Relaxed structures: MoAl5

The crystal structure of MoAl5 was changed from P321 to R-3c or P6322. The composition was held, and the atoms and the lattice relaxed within each structure's symmetry.

MoAl5 (P321), relaxed in r2SCAN+rVV10:
{"group": "P321", "cell": {"a": 4.882, "c": 43.851}, "sites": [["Al", "2c", 0, 0, 0.0487], ["Al", "2c", 0, 0, 0.2502], ["Al", "2c", 0, 0, 0.4515], ["Al", "2d", "1/3", "2/3", 0.1501], ["Al", "2d", "1/3", "2/3", 0.3515], ["Al", "2d", "1/3", "2/3", 0.4487], ["Al", "2d", "1/3", "2/3", 0.651], ["Al", "2d", "1/3", "2/3", 0.7498], ["Al", "2d", "1/3", "2/3", 0.85], ["Al", "2d", "1/3", "2/3", 0.9487], ["Al", "3e", 0, 0.6589, 0], ["Al", "3f", 0, 0.3419, 0.5], ["Al", "6g", 0.005, 0.6716, 0.2002], ["Al", "6g", 0.0068, 0.3326, 0.3004], ["Al", "6g", 0.0073, 0.3337, 0.0999], ["Al", "6g", 0.0088, 0.6749, 0.5996], ["Mo", "2c", 0, 0, 0.1498], ["Mo", "2c", 0, 0, 0.3509], ["Mo", "2d", "1/3", "2/3", 0.0496], ["Mo", "2d", "1/3", "2/3", 0.2507], ["Mo", "2d", "1/3", "2/3", 0.5497]]}
